Relaxed structures: Sn4TeS3Se4

Sheets with different numbers of (0001) layers were taken from layered Sn4TeS3Se4, stacked as in the bulk. Indices refer to the conventional cell of the ordered crystal (P3m1). Each sheet stands free in vacuum, and its atoms and in-plane lattice relaxed.

Sn4TeS3Se4 (P3m1), relaxed in r2SCAN+D3(BJ) (VASP):
{"group": "P3m1", "cell": {"a": 7.598, "c": 6.253}, "sites": [["S", "3d", 0.5014, 0.0028, 0.7685], ["Se", "1c", "2/3", "1/3", 0.2541], ["Se", "3d", 0.1685, 0.3371, 0.2486], ["Sn", "1b", "1/3", "2/3", 0.9907], ["Sn", "3d", 0.338, 0.169, 0.999], ["Te", "1a", 0, 0, 0.707]]}

Sn4TeS3Se4 (P3m1), relaxed in PBE+D3(BJ) (GPAW):
{"group": "P3m1", "cell": {"a": 7.612, "c": 5.995}, "sites": [["S", "3d", 0.5022, 0.0043, 0.7551], ["Se", "1c", "2/3", "1/3", 0.2685], ["Se", "3d", 0.1699, 0.3399, 0.2621], ["Sn", "1b", "1/3", "2/3", 0.9845], ["Sn", "3d", 0.3379, 0.169, 0.0006], ["Te", "1a", 0, 0, 0.6937]]}

Sn4TeS3Se4 (P3m1), relaxed in revPBE+D3(BJ) (SIESTA) (doubtful: it relaxed to a cell whose proportions differ from the given one's by over 8%):
{"group": "P3m1", "cell": {"a": 7.685, "c": 5.849}, "sites": [["S", "3d", 0.5032, 0.0063, 0.745], ["Se", "1c", "2/3", "1/3", 0.2807], ["Se", "3d", 0.1717, 0.3435, 0.2706], ["Sn", "1b", "1/3", "2/3", 0.9761], ["Sn", "3d", 0.3386, 0.1693, 0.0023], ["Te", "1a", 0, 0, 0.6891]]}

A sheet of Sn4TeS3Se4 (P3m1), 1 layer, relaxed in r2SCAN+D3(BJ) (VASP):
12
Lattice="7.5889 0 0 -3.7944 6.5722 0 0 0 16.4454" pbc="T T F"
Se 0 2.18 6.531
Se 3.794 2.191 6.519
Se -1.907 5.482 6.531
Se 1.907 5.482 6.531
Sn 1.919 1.108 8.115
Sn 5.67 1.108 8.115
Sn 0 4.381 8.096
Sn 3.794 4.356 8.115
S 3.794 0 9.528
S -1.898 3.286 9.528
S 1.898 3.286 9.528
Te 0 0 9.969

A sheet of Sn4TeS3Se4 (P3m1), 1 layer, relaxed in PBE+D3(BJ) (GPAW):
12
Lattice="7.5843 0 0 -3.7921 6.5682 0 0 0 16.4454" pbc="T T F"
Se 0 2.179 6.51
Se 3.792 2.189 6.499
Se -1.905 5.478 6.51
Se 1.905 5.478 6.51
Sn 1.916 1.106 8.115
Sn 5.668 1.106 8.115
Sn 0 4.379 8.102
Sn 3.792 4.356 8.115
S 3.792 0.001 9.549
S 1.897 3.284 9.549
S 5.687 3.284 9.549
Te 0 0 9.983

A sheet of Sn4TeS3Se4 (P3m1), 1 layer, relaxed in revPBE+D3(BJ) (SIESTA):
12
Lattice="7.6532 0 0 -3.8266 6.6279 0 0 0 16.4454" pbc="T T F"
Se 0 2.201 6.487
Se 3.827 2.209 6.475
Se -1.92 5.527 6.487
Se 1.92 5.527 6.487
Sn 1.934 1.117 8.117
Sn 5.719 1.117 8.117
Sn 0 4.419 8.106
Sn 3.827 4.395 8.117
S 3.827 0.001 9.571
S 1.914 3.314 9.571
S 5.739 3.314 9.571
Te 0 0 9.999

A sheet of Sn4TeS3Se4 (P3m1), 2 layers, relaxed in r2SCAN+D3(BJ) (VASP):
24
Lattice="7.5948 0 0 -3.7974 6.5773 0 0 0 22.6356" pbc="T T F"
Se 0 2.19 6.479
Se 3.797 2.192 6.467
Se -1.901 5.482 6.479
Se 1.901 5.482 6.479
Sn 1.922 1.11 8.057
Sn 5.673 1.11 8.057
Sn 0 4.385 8.056
Sn 3.797 4.358 8.057
S 3.797 0.002 9.482
S 1.901 3.288 9.482
S 5.694 3.288 9.482
Te 0 0 9.889
Se 3.797 2.192 12.746
Se 0 2.206 12.781
Se -1.887 5.474 12.781
Se 1.887 5.474 12.781
Sn 1.924 1.111 14.347
Sn 5.671 1.111 14.347
Sn 3.797 4.356 14.347
Sn 0 4.385 14.376
S 3.797 0.016 15.776
S 1.912 3.281 15.776
S 5.682 3.281 15.776
Te 0 0 16.195

A sheet of Sn4TeS3Se4 (P3m1), 2 layers, relaxed in PBE+D3(BJ) (GPAW):
24
Lattice="7.5989 0 0 -3.7994 6.5808 0 0 0 22.6356" pbc="T T F"
Se 0 2.195 6.588
Se 3.799 2.194 6.579
Se -1.898 5.483 6.588
Se 1.898 5.483 6.588
Sn 1.922 1.109 8.185
Sn 5.677 1.109 8.185
Sn 0 4.387 8.192
Sn 3.799 4.362 8.185
S 3.799 0 9.631
S -1.9 3.29 9.631
S 1.9 3.29 9.631
Te 0 0 10.029
Se 0 2.224 12.635
Se 3.799 2.194 12.591
Se -1.873 5.469 12.635
Se 1.873 5.469 12.635
Sn 1.924 1.111 14.209
Sn 5.675 1.111 14.209
Sn 3.799 4.359 14.209
Sn 0 4.387 14.283
S 3.799 0.029 15.671
S 1.925 3.276 15.671
S 5.674 3.276 15.671
Te 0 0 16.068

A sheet of Sn4TeS3Se4 (P3m1), 2 layers, relaxed in revPBE+D3(BJ) (SIESTA):
24
Lattice="7.6761 0 0 -3.838 6.6477 0 0 0 22.6356" pbc="T T F"
Se 3.838 2.216 6.642
Se 0 2.225 6.661
Se -1.911 5.535 6.661
Se 1.911 5.535 6.661
Sn 1.946 1.123 8.275
Sn 5.73 1.123 8.275
Sn 0 4.432 8.297
Sn 3.838 4.401 8.275
S 3.838 0.003 9.743
S 1.922 3.322 9.743
S 5.754 3.322 9.743
Te 0 0 10.109
Se 3.838 2.216 12.465
Se 0 2.274 12.532
Se -1.868 5.51 12.532
Se 1.868 5.51 12.532
Sn 1.945 1.123 14.106
Sn 5.731 1.123 14.106
Sn 3.838 4.401 14.106
Sn 0 4.432 14.242
S 3.838 0.046 15.605
S 1.958 3.301 15.605
S 5.718 3.301 15.605
Te 0 0 15.975
